Relaxed structures: Zr6SiSb2

In Zr6SiSb2, every Sb atom was replaced by P or As. Each began in the structure of Zr6SiSb2, and the atoms and the lattice relaxed within its symmetry.

Zr6SiSb2 (P-62m), relaxed in PBEsol (our DFT code):
{"group": "P-62m", "cell": {"a": 7.498, "c": 3.898}, "sites": [["Sb", "2d", "1/3", "2/3", 0.5], ["Si", "1a", 0, 0, 0], ["Zr", "3f", 0, 0.3962, 0], ["Zr", "3g", 0, 0.7575, 0.5]]}

Zr6SiSb2 (P-62m), relaxed in BEEF-vdW (VASP):
{"group": "P-62m", "cell": {"a": 7.588, "c": 3.938}, "sites": [["Sb", "2d", "1/3", "2/3", 0.5], ["Si", "1a", 0, 0, 0], ["Zr", "3f", 0, 0.3953, 0], ["Zr", "3g", 0, 0.7581, 0.5]]}

Zr6SiSb2 (P-62m), relaxed in r2SCAN+D3(BJ)+SOC (our DFT code):
{"group": "P-62m", "cell": {"a": 7.526, "c": 3.924}, "sites": [["Sb", "2d", "1/3", "2/3", 0.5], ["Si", "1a", 0, 0, 0], ["Zr", "3f", 0, 0.3962, 0], ["Zr", "3g", 0, 0.7582, 0.5]]}

Zr6SiSb2 (P-62m), relaxed in HSE06 (our DFT code):
{"group": "P-62m", "cell": {"a": 7.529, "c": 3.934}, "sites": [["Sb", "2d", "1/3", "2/3", 0.5], ["Si", "1a", 0, 0, 0], ["Zr", "3f", 0, 0.3963, 0], ["Zr", "3g", 0, 0.7587, 0.5]]}

Zr6SiP2 (P-62m), relaxed in PBEsol (our DFT code):
{"group": "P-62m", "cell": {"a": 7.121, "c": 3.791}, "sites": [["P", "2d", "1/3", "2/3", 0.5], ["Si", "1a", 0, 0, 0], ["Zr", "3f", 0, 0.4109, 0], ["Zr", "3g", 0, 0.7431, 0.5]]}

Zr6SiP2 (P-62m), relaxed in BEEF-vdW (VASP):
{"group": "P-62m", "cell": {"a": 7.192, "c": 3.832}, "sites": [["P", "2d", "1/3", "2/3", 0.5], ["Si", "1a", 0, 0, 0], ["Zr", "3f", 0, 0.4102, 0], ["Zr", "3g", 0, 0.7439, 0.5]]}

Zr6SiP2 (P-62m), relaxed in r2SCAN+D3(BJ)+SOC (our DFT code):
{"group": "P-62m", "cell": {"a": 7.148, "c": 3.816}, "sites": [["P", "2d", "1/3", "2/3", 0.5], ["Si", "1a", 0, 0, 0], ["Zr", "3f", 0, 0.4101, 0], ["Zr", "3g", 0, 0.7443, 0.5]]}

Zr6SiP2 (P-62m), relaxed in HSE06 (our DFT code):
{"group": "P-62m", "cell": {"a": 7.154, "c": 3.825}, "sites": [["P", "2d", "1/3", "2/3", 0.5], ["Si", "1a", 0, 0, 0], ["Zr", "3f", 0, 0.4099, 0], ["Zr", "3g", 0, 0.7449, 0.5]]}

Zr6SiAs2 (P-62m), relaxed in PBEsol (our DFT code):
{"group": "P-62m", "cell": {"a": 7.239, "c": 3.824}, "sites": [["As", "2d", "1/3", "2/3", 0.5], ["Si", "1a", 0, 0, 0], ["Zr", "3f", 0, 0.4069, 0], ["Zr", "3g", 0, 0.7481, 0.5]]}

Zr6SiAs2 (P-62m), relaxed in BEEF-vdW (VASP):
{"group": "P-62m", "cell": {"a": 7.325, "c": 3.867}, "sites": [["As", "2d", "1/3", "2/3", 0.5], ["Si", "1a", 0, 0, 0], ["Zr", "3f", 0, 0.4058, 0], ["Zr", "3g", 0, 0.749, 0.5]]}

Zr6SiAs2 (P-62m), relaxed in r2SCAN+D3(BJ)+SOC (our DFT code):
{"group": "P-62m", "cell": {"a": 7.263, "c": 3.848}, "sites": [["As", "2d", "1/3", "2/3", 0.5], ["Si", "1a", 0, 0, 0], ["Zr", "3f", 0, 0.4063, 0], ["Zr", "3g", 0, 0.7491, 0.5]]}

Zr6SiAs2 (P-62m), relaxed in HSE06 (our DFT code):
{"group": "P-62m", "cell": {"a": 7.271, "c": 3.858}, "sites": [["As", "2d", "1/3", "2/3", 0.5], ["Si", "1a", 0, 0, 0], ["Zr", "3f", 0, 0.4061, 0], ["Zr", "3g", 0, 0.7498, 0.5]]}

Zr6SiAs2 (P-62m), held on the lattice of Zr6SiSb2, relaxed in r2SCAN (our DFT code):
{"group": "P-62m", "cell": {"a": 7.562, "c": 3.95}, "sites": [["As", "2d", "1/3", "2/3", 0.5], ["Si", "1a", 0, 0, 0], ["Zr", "3f", 0, 0.4038, 0], ["Zr", "3g", 0, 0.7508, 0.5]]}

Zr6SiAs2 (P-62m), held on the lattice of Zr6SiSb2, relaxed in PBEsol (our DFT code):
{"group": "P-62m", "cell": {"a": 7.498, "c": 3.898}, "sites": [["As", "2d", "1/3", "2/3", 0.5], ["Si", "1a", 0, 0, 0], ["Zr", "3f", 0, 0.4051, 0], ["Zr", "3g", 0, 0.7492, 0.5]]}

Zr6SiAs2 (P-62m), held on the lattice of Zr6SiSb2, relaxed in BEEF-vdW (VASP):
{"group": "P-62m", "cell": {"a": 7.588, "c": 3.938}, "sites": [["As", "2d", "1/3", "2/3", 0.5], ["Si", "1a", 0, 0, 0], ["Zr", "3f", 0, 0.4036, 0], ["Zr", "3g", 0, 0.7503, 0.5]]}

Zr6SiAs2 (P-62m), held on the lattice of Zr6SiSb2, relaxed in r2SCAN+D3(BJ)+SOC (our DFT code):
{"group": "P-62m", "cell": {"a": 7.525, "c": 3.925}, "sites": [["As", "2d", "1/3", "2/3", 0.5], ["Si", "1a", 0, 0, 0], ["Zr", "3f", 0, 0.4042, 0], ["Zr", "3g", 0, 0.7503, 0.5]]}

Zr6SiAs2 (P-62m), held on the lattice of Zr6SiSb2, relaxed in HSE06 (our DFT code):
{"group": "P-62m", "cell": {"a": 7.529, "c": 3.934}, "sites": [["As", "2d", "1/3", "2/3", 0.5], ["Si", "1a", 0, 0, 0], ["Zr", "3f", 0, 0.4038, 0], ["Zr", "3g", 0, 0.7511, 0.5]]}
